Relaxed structures: Cd3PSb

In Cd3PSb at 2 GPa, every Sb atom was replaced by As or Bi. Each began in the structure of Cd3PSb, and the atoms and the lattice relaxed at 2 GPa within its symmetry.

Cd3PAs (P3m1), at 2 GPa, relaxed in PBEsol (VASP):
{"group": "P3m1", "cell": {"a": 4.201, "c": 6.897}, "sites": [["As", "1c", "2/3", "1/3", 0.214], ["Cd", "1a", 0, 0, 0.9921], ["Cd", "1b", "1/3", "2/3", 0.381], ["Cd", "1c", "2/3", "1/3", 0.6354], ["P", "1b", "1/3", "2/3", 0.7775]]}

Cd3PBi (P3m1), at 2 GPa, relaxed in PBEsol (VASP):
{"group": "P3m1", "cell": {"a": 4.289, "c": 7.396}, "sites": [["Bi", "1c", "2/3", "1/3", 0.2062], ["Cd", "1a", 0, 0, 0.9576], ["Cd", "1b", "1/3", "2/3", 0.4164], ["Cd", "1c", "2/3", "1/3", 0.6421], ["P", "1b", "1/3", "2/3", 0.7777]]}
